Relaxed structures: MgCd2

Biaxial strain was applied to MgCd2 in the (001) plane. Positive strain is tensile. Indices refer to the conventional cell of the ordered crystal (C2/m). On the hexagonal axes of the simpler crystal in which Mg and Cd aren't told apart, (001) is of the type {10-11}. The atoms and the rest of the lattice relaxed, so that the only stress is the imposed one.

MgCd2 (C2/m), relaxed in PBEsol (VASP):
{"group": "C2/m", "cell": {"a": 11.376, "b": 3.118, "c": 7.275, "beta": 107.08}, "sites": [["Cd", "4i", 0.1389, 0, 0.5303], ["Cd", "4i", 0.192, 0, 0.1365], ["Mg", "4i", 0.0256, 0.5, 0.8002]]}

MgCd2 (C2/m), -1% biaxial strain in the (001) plane, relaxed in PBEsol (VASP):
{"group": "C2/m", "cell": {"a": 11.261, "b": 3.087, "c": 7.337, "beta": 107.12}, "sites": [["Cd", "4i", 0.1387, 0, 0.5308], ["Cd", "4i", 0.1922, 0, 0.1365], ["Mg", "4i", 0.0252, 0.5, 0.8008]]}

MgCd2 (C2/m), +1% biaxial strain in the (001) plane, relaxed in PBEsol (VASP):
{"group": "C2/m", "cell": {"a": 11.488, "b": 3.149, "c": 7.209, "beta": 106.95}, "sites": [["Cd", "4i", 0.1394, 0, 0.5307], ["Cd", "4i", 0.1916, 0, 0.1359], ["Mg", "4i", 0.0256, 0.5, 0.7991]]}

MgCd2 (C2/m), +2% biaxial strain in the (001) plane, relaxed in PBEsol (VASP):
{"group": "C2/m", "cell": {"a": 11.602, "b": 3.18, "c": 7.152, "beta": 106.97}, "sites": [["Cd", "4i", 0.1402, 0, 0.5316], ["Cd", "4i", 0.191, 0, 0.1349], ["Mg", "4i", 0.0255, 0.5, 0.7977]]}

MgCd2 (C2/m), +2% biaxial strain in the (001) plane, other dimensions held, relaxed in PBEsol (VASP):
{"group": "C2/m", "cell": {"a": 11.602, "b": 3.18, "c": 7.288, "beta": 107.38}, "sites": [["Cd", "4i", 0.1394, 0, 0.5308], ["Cd", "4i", 0.1917, 0, 0.1366], ["Mg", "4i", 0.0258, 0.5, 0.7993]]}
